Relaxed structures: CuInHf2O6

One point defect at a time was put into CuInHf2O6: Cu vacancy; Hf interstitial. The perfect cell has 70 atoms. Its lattice was held, and the atoms relaxed.

CuInHf2O6 (R3), relaxed in r2SCAN+rVV10:
{"group": "R3", "cell": {"a": 5.409, "c": 14.593}, "sites": [["Cu", "3a", 0, 0, 0.0991], ["Hf", "3a", 0, 0, 0.3526], ["Hf", "3a", 0, 0, 0.6497], ["In", "3a", 0, 0, 0.8592], ["O", "9b", 0.0032, 0.6892, 0.2621], ["O", "9b", 0.0547, 0.3595, 0.4177]]}

A neutral Cu vacancy in CuInHf2O6 (R3), 70-atom cell, spin-polarized, relaxed in r2SCAN+D3(BJ):
{"group": "R3", "cell": {"a": 14.314, "c": 14.606}, "sites": [["Cu", "9b", 0.0479, 0.2387, 0.7689], ["Cu", "9b", 0.1403, 0.7132, 0.1007], ["Hf", "3a", 0, 0, 0.3507], ["Hf", "3a", 0, 0, 0.6495], ["Hf", "9b", 0.0455, 0.2376, 0.3159], ["Hf", "9b", 0.0464, 0.2353, 0.0194], ["Hf", "9b", 0.1433, 0.7155, 0.3514], ["Hf", "9b", 0.1437, 0.7158, 0.6499], ["In", "3a", 0, 0, 0.8597], ["In", "9b", 0.0473, 0.2376, 0.525], ["In", "9b", 0.1446, 0.714, 0.8584], ["O", "9b", 0.0094, 0.6702, 0.2627], ["O", "9b", 0.0192, 0.348, 0.0838], ["O", "9b", 0.0364, 0.5784, 0.4178], ["O", "9b", 0.0403, 0.8958, 0.5952], ["O", "9b", 0.0441, 0.5517, 0.0841], ["O", "9b", 0.046, 0.9107, 0.2646], ["O", "9b", 0.055, 0.9064, 0.9299], ["O", "9b", 0.0668, 0.5862, 0.7513], ["O", "9b", 0.1275, 0.0508, 0.7505], ["O", "9b", 0.1363, 0.3713, 0.9287], ["O", "9b", 0.1398, 0.0305, 0.4175], ["O", "9b", 0.1411, 0.3882, 0.5925], ["O", "9b", 0.15, 0.3825, 0.2621], ["O", "9b", 0.1742, 0.0681, 0.0833]]}

A neutral Cu vacancy in CuInHf2O6 (R3), 70-atom cell, spin-polarized, relaxed in rVV10:
{"group": "R3", "cell": {"a": 14.524, "c": 14.866}, "sites": [["Cu", "9b", 0.0477, 0.2384, 0.7683], ["Cu", "9b", 0.1404, 0.7134, 0.1005], ["Hf", "3a", 0, 0, 0.3506], ["Hf", "3a", 0, 0, 0.6497], ["Hf", "9b", 0.0455, 0.2377, 0.316], ["Hf", "9b", 0.0463, 0.2352, 0.0196], ["Hf", "9b", 0.1432, 0.7155, 0.3513], ["Hf", "9b", 0.1438, 0.7157, 0.6502], ["In", "3a", 0, 0, 0.8603], ["In", "9b", 0.0475, 0.2377, 0.5255], ["In", "9b", 0.145, 0.714, 0.859], ["O", "9b", 0.009, 0.6696, 0.2631], ["O", "9b", 0.0189, 0.3477, 0.0834], ["O", "9b", 0.0369, 0.5786, 0.4173], ["O", "9b", 0.0397, 0.8959, 0.5953], ["O", "9b", 0.044, 0.5521, 0.0837], ["O", "9b", 0.0469, 0.9118, 0.2644], ["O", "9b", 0.055, 0.9062, 0.9305], ["O", "9b", 0.0666, 0.5858, 0.7512], ["O", "9b", 0.128, 0.051, 0.7501], ["O", "9b", 0.1358, 0.3713, 0.929], ["O", "9b", 0.1396, 0.0307, 0.4171], ["O", "9b", 0.1418, 0.3887, 0.5927], ["O", "9b", 0.1499, 0.3819, 0.2622], ["O", "9b", 0.174, 0.0679, 0.0831]]}

A neutral Cu vacancy in CuInHf2O6 (R3), 70-atom cell, spin-polarized, relaxed in r2SCAN+rVV10:
{"group": "R3", "cell": {"a": 14.31, "c": 14.593}, "sites": [["Cu", "9b", 0.0479, 0.2387, 0.7692], ["Cu", "9b", 0.1403, 0.7132, 0.1009], ["Hf", "3a", 0, 0, 0.3509], ["Hf", "3a", 0, 0, 0.6494], ["Hf", "9b", 0.0455, 0.2376, 0.3158], ["Hf", "9b", 0.0464, 0.2353, 0.0195], ["Hf", "9b", 0.1433, 0.7155, 0.3516], ["Hf", "9b", 0.1437, 0.7158, 0.6498], ["In", "3a", 0, 0, 0.8597], ["In", "9b", 0.0473, 0.2376, 0.5251], ["In", "9b", 0.1446, 0.714, 0.8585], ["O", "9b", 0.0095, 0.6701, 0.2626], ["O", "9b", 0.0191, 0.348, 0.0838], ["O", "9b", 0.0363, 0.5783, 0.4178], ["O", "9b", 0.0402, 0.8957, 0.595], ["O", "9b", 0.0442, 0.5518, 0.0842], ["O", "9b", 0.046, 0.9108, 0.2646], ["O", "9b", 0.0552, 0.9064, 0.9296], ["O", "9b", 0.0667, 0.5862, 0.7513], ["O", "9b", 0.1275, 0.0507, 0.7505], ["O", "9b", 0.1361, 0.3712, 0.9285], ["O", "9b", 0.1399, 0.0306, 0.4176], ["O", "9b", 0.1411, 0.3883, 0.5923], ["O", "9b", 0.1502, 0.3825, 0.262], ["O", "9b", 0.1738, 0.0681, 0.0833]]}

A neutral Hf interstitial in CuInHf2O6 (R3), 70-atom cell, relaxed in r2SCAN+D3(BJ):
71
Lattice="-5.4102 -6.2472 -4.8688 8.1153 -1.5618 -4.8688 2.7051 -7.809 4.8688" pbc="T T T"
In 2.762 -7.842 -7.781
O 1.927 -6.174 -6.259
O 1.689 -8.98 -6.22
O 4.16 -7.931 -6.161
O 4.792 -10.975 -6.146
O 4.527 -4.371 -6.131
O -0.965 -7.813 -6.017
Cu 2.802 -10.789 -5.724
Hf 2.734 -4.443 -5.279
Hf 0.043 -9.568 -5.13
Hf 5.306 -9.289 -4.973
Hf 5.293 -12.399 -4.661
Hf -2.829 -7.837 -4.676
Hf 2.586 -7.607 -4.738
Hf 5.474 -3.166 -4.656
Cu -0.434 -6.75 -4.405
O 6.291 -13.998 -3.88
O -1.719 -9.336 -3.919
O 3.295 -5.893 -3.884
O 6.324 -4.795 -3.864
O 3.678 -3.095 -3.865
O -4.62 -7.981 -3.834
O -2.315 -6.164 -3.762
O 1.315 -3.91 -3.812
O 3.547 -13.021 -3.742
O 0.446 -10.975 -3.677
O 6.129 -10.828 -3.744
O 1.194 -8.596 -3.71
O 6.147 -1.482 -3.703
O 4 -8.419 -3.597
O 6.427 -7.883 -3.639
In 2.73 -10.403 -3.202
In 5.18 -6.403 -2.865
In -2.646 -10.906 -2.84
In 0.759 -5.626 -2.767
Cu 0.02 -8.341 -2.273
Hf 2.693 -14.028 -2.182
Cu -2.419 -5.287 -1.684
O 4.184 -11.053 -1.457
Cu 5.434 -9.473 -1.494
O -0.697 -14.263 -1.34
O 7.442 -9.549 -1.29
O 2.055 -9.399 -1.32
O 9.869 -7.537 -1.342
O 4.79 -4.974 -1.267
O -0.607 -4.811 -1.258
Cu 2.974 -4.41 -1.291
O 1.753 -12.483 -1.245
O -1.267 -11.108 -1.184
O 1.732 -2.93 -1.233
O -1.075 -1.706 -1.211
O 4.558 -7.652 -1.115
O 7.027 -6.345 -1.088
O -1.037 -7.554 -1.007
O 1.781 -6.182 -1.044
Hf 8.127 -7.856 -0.496
Hf -0.183 -12.511 -0.298
Hf 2.711 -7.789 -0.257
Hf -0.074 -3.205 -0.169
Hf 2.58 -10.87 -0.038
Hf 5.438 -6.395 0.335
Hf 0.007 -6.293 0.259
O 0.794 -11.069 0.889
O 3.317 -9.25 1.031
O 0.989 -7.849 1.021
O 3.568 -6.424 1.108
O 0.851 -4.599 1.055
O 6.52 -7.914 1.229
In 5.119 -9.563 1.95
In -0.006 -9.444 1.998
Cu 2.628 -7.791 3.335

A neutral Hf interstitial in CuInHf2O6 (R3), 70-atom cell, relaxed in rVV10:
71
Lattice="-5.4895 -6.3387 -4.9553 8.2342 -1.5847 -4.9553 2.7447 -7.9233 4.9553" pbc="T T T"
In 2.805 -7.953 -7.917
Cu 5.762 -6.876 -6.628
O 1.746 -9.146 -6.311
O 4.249 -8.03 -6.289
O 1.921 -6.284 -6.322
O 4.774 -11.125 -6.168
O 4.589 -4.436 -6.229
O -0.962 -7.92 -6.149
Cu 2.693 -10.987 -6.024
Hf 2.775 -4.543 -5.337
Hf 0.028 -9.69 -5.217
Hf 5.45 -9.43 -5.141
Hf -2.865 -7.921 -4.77
Hf 2.674 -7.769 -4.8
Hf 5.541 -3.186 -4.751
Hf 5.405 -12.602 -4.742
Cu -0.399 -6.867 -4.492
O -1.765 -9.433 -3.975
O 3.405 -6.053 -3.952
O 6.41 -14.2 -3.941
O -4.662 -8.084 -3.897
O 6.45 -4.79 -3.914
O 1.317 -4.033 -3.881
O 3.73 -3.165 -3.915
O 3.642 -13.232 -3.826
O 0.326 -11.139 -3.769
O 6.234 -10.99 -3.845
O 4.034 -8.792 -3.768
O 1.205 -8.724 -3.794
O -2.339 -6.236 -3.847
O 6.221 -1.507 -3.752
O 6.474 -7.96 -3.74
In 2.727 -10.706 -3.298
In -2.659 -11.068 -2.907
In 5.318 -6.413 -2.915
In 0.709 -5.739 -2.758
Hf 2.735 -14.228 -2.235
Cu 0.11 -8.537 -2.239
Cu 5.492 -9.542 -1.52
O -0.701 -14.446 -1.37
O 4.311 -11.21 -1.432
O 10.016 -7.636 -1.377
O 7.544 -9.669 -1.305
O 2.03 -9.526 -1.295
O 4.842 -5.015 -1.307
Cu 3.007 -4.449 -1.338
O 1.753 -2.952 -1.258
O 1.799 -12.684 -1.248
O -1.278 -11.261 -1.208
O 4.558 -7.724 -1.203
O 7.097 -6.467 -1.154
O -0.646 -4.856 -1.219
O -1.083 -1.715 -1.225
O -0.954 -7.655 -0.993
O 1.783 -6.247 -0.995
Hf 8.25 -7.958 -0.511
Hf -0.157 -12.684 -0.302
Hf 2.717 -7.911 -0.262
Hf -0.063 -3.217 -0.171
Hf 2.65 -11.028 -0.055
Hf 5.473 -6.492 0.309
Hf 0.024 -6.354 0.337
O 0.834 -11.233 0.898
O 3.397 -9.393 1.023
O 1.008 -7.936 1.101
O 3.613 -6.556 1.139
O 0.857 -4.626 1.112
O 6.625 -7.983 1.236
In 5.211 -9.681 1.978
In -0.008 -9.594 2.024
Cu 2.653 -7.895 3.403

A neutral Hf interstitial in CuInHf2O6 (R3), 70-atom cell, relaxed in r2SCAN+rVV10:
71
Lattice="-5.4085 -6.2452 -4.8642 8.1128 -1.5613 -4.8642 2.7043 -7.8066 4.8642" pbc="T T T"
In 2.764 -7.837 -7.777
O 1.93 -6.169 -6.258
O 1.683 -8.973 -6.219
O 4.158 -7.927 -6.154
O 4.788 -10.971 -6.141
O 4.532 -4.376 -6.124
O -0.968 -7.812 -6.013
Cu 2.794 -10.781 -5.727
Hf 2.736 -4.439 -5.276
Hf 0.042 -9.566 -5.128
Hf 5.3 -9.285 -4.964
Hf 5.29 -12.393 -4.655
Hf -2.828 -7.835 -4.669
Hf 2.581 -7.601 -4.735
Hf 5.476 -3.166 -4.648
Cu -0.435 -6.746 -4.403
O 6.29 -13.989 -3.875
O -1.715 -9.332 -3.913
O 3.285 -5.887 -3.877
O 6.323 -4.797 -3.857
O 3.681 -3.097 -3.857
O -4.618 -7.983 -3.826
O -2.314 -6.161 -3.756
O 1.318 -3.903 -3.808
O 3.54 -13.011 -3.741
O 0.453 -10.971 -3.67
O 6.125 -10.823 -3.735
O 1.191 -8.591 -3.707
O 6.147 -1.478 -3.702
O 3.999 -8.402 -3.587
O 6.43 -7.889 -3.626
In 2.73 -10.4 -3.204
In 5.176 -6.407 -2.863
In -2.645 -10.903 -2.838
In 0.762 -5.622 -2.768
Cu 0.017 -8.343 -2.268
Hf 2.693 -14.025 -2.18
Cu -2.423 -5.277 -1.677
O 4.179 -11.052 -1.462
Cu 5.432 -9.479 -1.495
O -0.698 -14.26 -1.34
O 7.439 -9.55 -1.288
O 2.054 -9.396 -1.323
O 9.869 -7.536 -1.341
O 4.787 -4.976 -1.264
O -0.608 -4.811 -1.259
Cu 2.974 -4.408 -1.291
O 1.75 -12.477 -1.249
O -1.264 -11.099 -1.183
O 1.732 -2.931 -1.231
O -1.072 -1.705 -1.21
O 4.562 -7.655 -1.109
O 7.026 -6.339 -1.088
O -1.042 -7.553 -1.006
O 1.783 -6.179 -1.045
Hf 8.124 -7.855 -0.499
Hf -0.184 -12.507 -0.301
Hf 2.712 -7.788 -0.259
Hf -0.073 -3.206 -0.168
Hf 2.579 -10.867 -0.039
Hf 5.439 -6.394 0.337
Hf 0.006 -6.294 0.257
O 0.795 -11.069 0.89
O 3.312 -9.247 1.033
O 0.991 -7.847 1.02
O 3.569 -6.424 1.11
O 0.851 -4.6 1.055
O 6.519 -7.916 1.226
In 5.117 -9.562 1.947
In -0.004 -9.441 1.996
Cu 2.628 -7.788 3.331
